Computed properties of Co3Ru3Ge2Si (P-62m)

Co3Ru3Ge2Si was modelled from Ni6Ge2Si (P-62m) by replacing Ni by Ru, then replacing 50% of the Ru by Co in an ordered pattern.

The geometry is from r2SCAN (our DFT code, 500 eV cutoff) under symmetry constraints. Values from the hybrid HSE06 (our DFT code) and PBEsol (our DFT code) follow a separate relaxation.

Computing times, on virtual CPUs of a shared AMD EPYC server
Method | k-points | One run
r2SCAN (our DFT code) | 5×5×11 | 2.2 min on 1 CPU
r2SCAN (GPAW) | 5×5×11 | not given
PBEsol (our DFT code) | 5×5×11 | 65 s on 1 CPU
r2SCAN+rVV10 (our DFT code) | 5×5×11 | 75 s on 1 CPU
HSE06 (our DFT code) | 5×5×10 | 95 s on 8 CPUs
HISS (our DFT code) | 5×5×10 | 3.1 min on 8 CPUs
PBEsol+DMFT (w2dynamics) | 12×6×6 | not given
One run is the wall time to compute the 9-atom cell from scratch, at fixed geometry with those k-points, plus any analysis of its bands, orbitals and charges, which differs between methods. DMFT's k-points and times are for primitive cells, which can have fewer atoms, and one run covers its bands and all the iterations of its loop.

r2SCAN tends to overstate a metal's moments. HSE06 tends to make a metal's bands too wide and its moments too large, so a GGA is often nearer to measurement. The density of states is a broadened average over interpolated bands, and can be 20% or more from the value at the Fermi level itself. Bulk Co3Ru3Ge2Si was computed with parallel spins. At its relaxed geometry under PBEsol, one antiparallel start ends about 20 meV per magnetic atom higher, and no other order was tried. That test may not hold for r2SCAN, which finds much larger moments.

The crystal is hexagonal (P-62m). Its primitive cell in extended XYZ format, in Å:
9
Lattice="6.7718 0 0 -3.3859 5.8645 0 0 0 2.9231" pbc="T T T"
Si 0 0 1.462
Ru 1.878 0 0
Ru 2.447 4.238 0
Ru -0.939 1.627 0
Co 4.19 0 1.462
Co 1.291 2.236 1.462
Co -2.095 3.629 1.462
Ge 0 3.91 0
Ge 3.386 1.955 0

Method | Formation energy (eV/atom) | Spin moment per atom (μB) | Volume per atom (Å³) | Density of states within 0.4 eV of E_F (states/eV per atom)
r2SCAN | −0.117 | 0.75 | 12.90 | 0.69
HSE06 | −0.361 | 0.87 | 13.48 | 0.32
PBEsol | −0.150 | 0.59 | 12.50 | 1.12

It has no band gap in r2SCAN, and the states at the Fermi level are mainly Co d and Ru d. It has none in HSE06 either. Local-orbital PBEsol in the program CP2K has no result, as it didn't converge within the allowed steps. Dynamical mean-field theory (PBEsol+DMFT in w2dynamics; U = 7.3 eV and J = 0.88 eV on Co d; U = 4.7 eV and J = 0.62 eV on Ru d) describes the paramagnet at 600 K. Such results depend on U and J. The paramagnet is a metal whose quasiparticles are damped, so its mass enhancement is rough. It has a mass enhancement of 2.2 and unscreened d moments of up to 0.9 μB.

At 0 K, the machine-learned potential PET-OMat-S finds no imaginary vibration in a supercell of 18 atoms.